Relaxed structures from a DFT study of interstitial Al in As2Se3 (P21/c)

They can include metastable forms and reference structures, such as a clean host or a free molecule. Learned potentials proposed many of the starting structures, and made any amorphous part.

A periodic cell (AlAs24Se36, charge +2, net moment 1 μB), relaxed in HSE06:
61
Lattice="0 9.9959 0 0.1042 0 12.0943 12.9675 0 0.0064" pbc="T T T"
Al 2.168 0.013 0.031
As 3.723 6.642 0.155
As 8.052 6.771 0.198
As 12.533 6.802 0.158
Se 4.321 8.79 1.103
Se 8.711 8.808 1.223
Se 0.339 8.88 1.387
Se 10.575 2.019 1.506
Se 2.071 2.092 1.476
Se 6.212 2.081 1.499
Se 6.408 6.048 1.849
Se 2.292 5.861 1.902
Se 11.027 6.022 1.87
As 5.929 8.129 2.911
As 10.29 8.089 2.878
As 1.885 7.995 3.026
As 9.254 3.057 3.237
As 0.365 2.941 3.285
As 4.859 3.063 3.256
Se 4.249 0.957 4.232
Se 12.915 0.798 4.257
Se 8.659 0.987 4.276
Se 4.597 7.078 4.614
Se 8.938 7.053 4.585
Se 0.38 7.071 4.661
Se 10.969 3.766 4.823
Se 1.951 3.78 4.874
Se 6.439 3.829 4.905
As 2.682 1.748 5.892
As 7.089 1.793 5.942
As 11.42 1.71 5.959
As 10.32 8.218 6.224
As 5.992 8.305 6.206
As 1.76 8.274 6.269
Se 2.489 6.238 7.282
Se 6.437 6.246 7.342
Se 10.978 6.183 7.257
Se 4.063 2.952 7.5
Se 12.812 2.939 7.552
Se 8.474 2.958 7.578
Se 8.751 9.024 7.89
Se 0.189 9.061 7.927
Se 4.5 9.222 7.906
As 8.157 6.95 8.923
As 12.553 6.951 8.908
As 4.075 7.079 8.869
As 2.558 2.03 9.135
As 7.125 1.922 9.287
As 11.48 1.885 9.254
Se 6.39 3.989 10.295
Se 11.003 3.969 10.313
Se 2.149 4.167 10.253
Se 2.372 7.93 10.681
Se 11.196 7.929 10.663
Se 6.838 7.987 10.657
Se 4.107 1.139 10.771
Se 8.699 1.195 10.941
Se 0.122 1.227 11.054
As 4.879 3.213 12.004
As 9.363 3.234 11.963
As 0.72 3.378 11.999

A periodic cell (AlAs24Se36, charge +1), relaxed in HSE06:
61
Lattice="0 9.9959 0 0.1042 0 12.0943 12.9675 0 0.0064" pbc="T T T"
As 8.36 6.662 0.051
As 12.634 6.701 0.207
Se 4.714 8.607 1.105
Se 8.83 8.754 1.095
Se 0.211 8.868 1.058
Se 6.168 1.919 1.515
Se 1.72 1.994 1.548
Se 10.488 2.048 1.554
Se 2.62 5.628 1.6
Se 6.888 5.768 1.778
Se 11.064 5.997 1.901
As 6.446 7.881 2.75
Al 3.235 7.569 2.774
As 10.455 8.138 2.785
As 1.351 9.001 3.147
As 4.75 2.924 3.206
As 9.025 3.038 3.224
As 0.388 3.068 3.269
Se 4.208 0.878 4.324
Se 8.546 0.946 4.293
Se 12.629 1.095 4.438
Se 4.907 6.9 4.455
Se 9.073 7.148 4.524
Se 0.335 7.31 4.563
Se 2.049 3.835 4.839
Se 6.295 3.769 4.855
Se 10.484 4.018 4.869
As 2.647 1.819 5.947
As 6.985 1.781 5.951
As 11.143 2.057 6.048
As 10.426 8.33 6.184
As 6.219 8.334 6.252
As 1.722 8.359 6.254
Se 6.769 6.175 7.114
Se 2.444 6.253 7.096
Se 11.064 6.261 7.188
Se 4.051 2.97 7.569
Se 8.303 3.03 7.573
Se 12.649 3.157 7.605
Se 8.752 9.042 7.817
Se 4.653 9.052 7.897
Se 0.254 9.087 8.013
As 4.043 6.896 8.766
As 8.341 6.884 8.798
As 12.656 6.924 8.879
As 7.003 1.918 9.287
As 2.645 1.958 9.277
As 11.296 2.062 9.281
Se 2.144 4.048 10.33
Se 6.384 3.98 10.313
Se 10.684 4.111 10.347
Se 2.688 7.816 10.554
Se 6.99 7.819 10.575
Se 11.327 7.864 10.663
Se 4.195 1.117 10.924
Se 8.598 1.166 10.928
Se 12.855 1.24 10.915
As 4.881 3.118 12.003
As 0.549 3.249 11.985
As 9.193 3.195 12.016
As 4.155 6.538 12.009

A periodic cell (AlAs24Se36, charge +3), relaxed in DD-RSH-CAM:
61
Lattice="0 9.9959 0 0.1042 0 12.0943 12.9675 0 0.0064" pbc="T T T"
Al 2.169 0.012 0.03
As 3.757 6.732 0.175
As 8.061 6.778 0.206
As 12.525 6.853 0.179
Se 4.356 8.838 1.117
Se 8.694 8.821 1.232
Se 0.291 8.867 1.367
Se 2.03 2.049 1.478
Se 6.197 2.023 1.487
Se 10.569 2.024 1.503
Se 6.408 6.034 1.843
Se 2.321 5.862 1.915
Se 11.03 6.067 1.896
As 5.952 8.105 2.919
As 10.259 8.115 2.903
As 1.858 7.931 3.024
As 4.852 3.052 3.235
As 9.253 3.071 3.229
As 0.324 2.965 3.312
Se 4.232 0.958 4.223
Se 12.897 0.814 4.267
Se 8.659 0.995 4.252
Se 4.609 7.071 4.623
Se 8.926 7.054 4.606
Se 0.368 7.044 4.677
Se 10.975 3.774 4.817
Se 1.943 3.792 4.871
Se 6.423 3.822 4.884
As 2.676 1.759 5.886
As 7.098 1.792 5.923
As 11.403 1.707 5.953
As 10.314 8.222 6.239
As 6.01 8.307 6.209
As 1.766 8.266 6.272
Se 2.5 6.232 7.284
Se 6.429 6.238 7.345
Se 10.993 6.192 7.278
Se 12.798 2.947 7.539
Se 4.075 2.98 7.479
Se 8.487 2.956 7.558
Se 8.752 9.011 7.913
Se 0.207 9.06 7.935
Se 4.52 9.204 7.897
As 4.119 7.054 8.845
As 8.156 6.934 8.932
As 12.56 6.964 8.93
As 2.585 2.094 9.132
As 11.458 1.91 9.243
As 7.154 1.895 9.26
Se 2.121 4.158 10.246
Se 6.388 3.943 10.272
Se 10.996 3.976 10.324
Se 2.412 7.971 10.68
Se 6.844 7.98 10.662
Se 11.211 7.987 10.678
Se 4.152 1.156 10.789
Se 8.72 1.185 10.929
Se 13.058 1.183 11.044
As 4.888 3.166 11.987
As 9.347 3.227 11.963
As 0.684 3.288 11.984

A periodic cell (AlAs24Se36, charge +2, net moment 1 μB), relaxed in DD-RSH-CAM:
61
Lattice="0 9.9959 0 0.1042 0 12.0943 12.9675 0 0.0064" pbc="T T T"
Al 2.168 0.013 0.031
As 3.724 6.642 0.157
As 8.052 6.773 0.198
As 12.533 6.804 0.159
Se 4.32 8.789 1.105
Se 8.711 8.81 1.224
Se 0.339 8.88 1.388
Se 10.574 2.018 1.505
Se 2.069 2.093 1.474
Se 6.212 2.079 1.498
Se 6.407 6.05 1.849
Se 2.292 5.861 1.903
Se 11.029 6.026 1.871
As 5.929 8.131 2.913
As 10.288 8.091 2.879
As 1.883 7.994 3.027
As 9.255 3.057 3.236
As 0.365 2.943 3.285
As 4.861 3.063 3.254
Se 4.248 0.959 4.232
Se 12.915 0.801 4.257
Se 8.659 0.989 4.277
Se 4.598 7.078 4.614
Se 8.94 7.053 4.586
Se 0.38 7.069 4.661
Se 10.969 3.768 4.822
Se 1.951 3.782 4.872
Se 6.438 3.83 4.904
As 2.682 1.751 5.891
As 7.088 1.795 5.94
As 11.419 1.711 5.957
As 10.321 8.215 6.225
As 5.993 8.303 6.208
As 1.76 8.271 6.27
Se 2.489 6.236 7.283
Se 6.436 6.244 7.343
Se 10.979 6.182 7.259
Se 4.063 2.954 7.5
Se 12.81 2.939 7.552
Se 8.472 2.959 7.577
Se 8.751 9.022 7.889
Se 0.19 9.059 7.927
Se 4.5 9.22 7.907
As 8.156 6.95 8.924
As 12.552 6.951 8.91
As 4.075 7.078 8.869
As 2.559 2.031 9.134
As 7.126 1.92 9.285
As 11.48 1.883 9.252
Se 6.389 3.985 10.294
Se 11.004 3.967 10.313
Se 2.149 4.167 10.252
Se 2.374 7.93 10.683
Se 11.196 7.932 10.664
Se 6.839 7.989 10.657
Se 4.107 1.14 10.77
Se 8.7 1.193 10.94
Se 0.124 1.227 11.052
As 4.88 3.211 12.003
As 9.362 3.232 11.962
As 0.719 3.378 11.997

A periodic cell (AlAs24Se36, charge +1), relaxed in DD-RSH-CAM:
61
Lattice="0 9.9959 0 0.1042 0 12.0943 12.9675 0 0.0064" pbc="T T T"
As 8.361 6.662 0.052
As 12.636 6.702 0.208
Se 4.714 8.606 1.107
Se 8.83 8.754 1.095
Se 0.211 8.869 1.059
Se 6.167 1.917 1.515
Se 1.72 1.992 1.547
Se 10.486 2.046 1.554
Se 2.617 5.63 1.599
Se 6.892 5.769 1.779
Se 11.067 5.999 1.902
As 6.448 7.881 2.75
Al 3.236 7.57 2.776
As 10.453 8.139 2.786
As 1.347 9.002 3.147
As 4.75 2.924 3.206
As 9.025 3.039 3.224
As 0.39 3.067 3.269
Se 4.207 0.88 4.326
Se 8.546 0.948 4.293
Se 12.631 1.095 4.439
Se 4.909 6.899 4.454
Se 9.074 7.147 4.525
Se 0.334 7.312 4.563
Se 2.048 3.837 4.838
Se 6.296 3.771 4.853
Se 10.484 4.021 4.867
As 2.647 1.822 5.948
As 6.985 1.783 5.95
As 11.144 2.06 6.046
As 10.427 8.329 6.185
As 6.219 8.333 6.252
As 1.722 8.357 6.255
Se 6.767 6.174 7.115
Se 2.444 6.252 7.096
Se 11.064 6.26 7.189
Se 4.049 2.973 7.569
Se 8.302 3.031 7.572
Se 12.647 3.159 7.605
Se 8.753 9.04 7.818
Se 4.653 9.051 7.897
Se 0.256 9.085 8.014
As 4.041 6.897 8.766
As 8.339 6.882 8.798
As 12.655 6.923 8.88
As 7.004 1.918 9.286
As 2.646 1.957 9.277
As 11.297 2.062 9.281
Se 2.143 4.045 10.331
Se 6.383 3.977 10.313
Se 10.682 4.11 10.347
Se 2.689 7.818 10.554
Se 6.992 7.819 10.576
Se 11.328 7.865 10.664
Se 4.195 1.115 10.922
Se 8.598 1.165 10.926
Se 12.856 1.238 10.912
As 4.881 3.116 12.002
As 0.549 3.246 11.984
As 9.192 3.193 12.015
As 4.154 6.539 12.01
